La3FeAl3Si2 (P-62m)

The starting structure is a calculated one from the Alexandria database (agm002328556).

How was it computed?
Structure relaxed by r2SCAN in our DFT code. Also run on that structure: the hybrid HSE06 (our DFT code) and PBEsol+SOC (VASP). Relaxed separately: PBEsol (our DFT code).

Computing times, on virtual CPUs of a shared AMD EPYC server
Method | k-points | One run
r2SCAN (our DFT code) | 5×5×7 | 38 s on 1 CPU
r2SCAN (VASP) | 5×5×7 | not given
PBEsol (our DFT code) | 5×5×7 | 21 s on 1 CPU
PBEsol+SOC (VASP) | 5×5×7 | not given
r2SCAN+rVV10 (our DFT code) | 5×5×7 | 36 s on 1 CPU
HSE06 (our DFT code) | 5×5×7 | 58 s on 4 CPUs
HISS (our DFT code) | 5×5×7 | 63 s on 4 CPUs
PBEsol+DMFT (w2dynamics) | 8×6×6 | not given
One run is the wall time to compute the 9-atom cell from scratch, at fixed geometry with those k-points, plus any analysis of its bands, orbitals and charges, which differs between methods. DMFT's k-points and times are for primitive cells, which can have fewer atoms, and one run covers its bands and all the iterations of its loop.

The properties listed below are for a state with no moment on Fe. Bulk La3FeAl3Si2 was computed without spin, since parallel spins gain little or nothing in it. At its relaxed geometry under PBEsol, an antiparallel start keeps its moments and ends about 15 meV per magnetic atom lower, which may be the k-mesh's error, so whether it is magnetic is left open. HSE06 tends to make a metal's bands too wide and its moments too large, so a GGA is often nearer to measurement. The density of states is a broadened average over interpolated bands, and can be 20% or more from the value at the Fermi level itself.

Where are the atoms?
The crystal is hexagonal (P-62m). Its primitive cell in extended XYZ format, in Å:
9
Lattice="7.1458 0 0 -3.5729 6.1884 0 0 0 4.4068" pbc="T T T"
Al -0.791 1.37 2.203
Al 1.582 0 2.203
Al 2.782 4.818 2.203
Si 3.573 2.063 2.203
Si 0 4.126 2.203
Fe 0 0 0
La -2.148 3.72 0
La 4.296 0 0
La 1.425 2.468 0

What is known of its stability?
At 0 K, PBEsol finds no imaginary vibration at the zone centre.

What does the calculation predict?
Property | Method and value
Formation energy (eV/atom) | r2SCAN gives −0.496, PBEsol gives −0.549
Volume per atom (Å³) | r2SCAN gives 21.65, PBEsol gives 20.78
Bulk modulus (GPa) | PBEsol gives 81
Density of states at E_F (states/eV per atom) | r2SCAN gives 0.53, HSE06 gives 0.38, PBEsol gives 0.61, PBEsol+SOC gives 0.61
Shear modulus (GPa) | PBEsol gives 50
Debye temperature from elasticity (K) | PBEsol gives 366
Highest phonon at Γ (cm⁻¹) | PBEsol gives 305

It has no band gap in r2SCAN, and the states at the Fermi level are mainly La d and Fe d. It has none in HSE06 or HISS either. WC in the program GPAW has no result, as it didn't converge within the allowed steps. Dynamical mean-field theory (PBEsol+DMFT in w2dynamics; U = 6.6 eV and J = 0.82 eV on Fe d; no 4f states) describes the paramagnet at 600 K. Such results depend on U and J. The paramagnet is a Fermi liquid. It has a mass enhancement of 1.5 and unscreened d moments of up to 0.9 μB.